Relaxed structures: Zr3N2

Shear strain was applied to Zr3N2 between [0001] and [1-100]. The strain is the decrease of the right angle between them, in hundredths of a radian. Only the atoms relaxed in the strained cells.

Zr3N2 (R-3c), +1.2% shear strain between [0001] and [1-100], relaxed in PBE (VASP):
{"group": "C2/c", "cell": {"a": 9.795, "b": 5.655, "c": 6.147, "beta": 121.39}, "sites": [["N", "8f", 0.0888, 0.2502, 0.0161], ["Zr", "4e", 0, 0.0748, 0.25], ["Zr", "8f", 0.1626, 0.4122, 0.7498]]}

Zr3N2 (R-3c), +2.4% shear strain between [0001] and [1-100], relaxed in PBE (VASP):
{"group": "C2/c", "cell": {"a": 9.796, "b": 5.655, "c": 6.114, "beta": 120.9}, "sites": [["N", "8f", 0.0889, 0.2504, 0.0161], ["Zr", "4e", 0, 0.0748, 0.25], ["Zr", "8f", 0.1626, 0.412, 0.7496]]}

Zr3N2 (R-3c), +3.6% shear strain between [0001] and [1-100], relaxed in PBE (VASP):
{"group": "C2/c", "cell": {"a": 9.797, "b": 5.655, "c": 6.081, "beta": 120.4}, "sites": [["N", "8f", 0.089, 0.2506, 0.016], ["Zr", "4e", 0, 0.0747, 0.25], ["Zr", "8f", 0.1627, 0.4117, 0.7493]]}
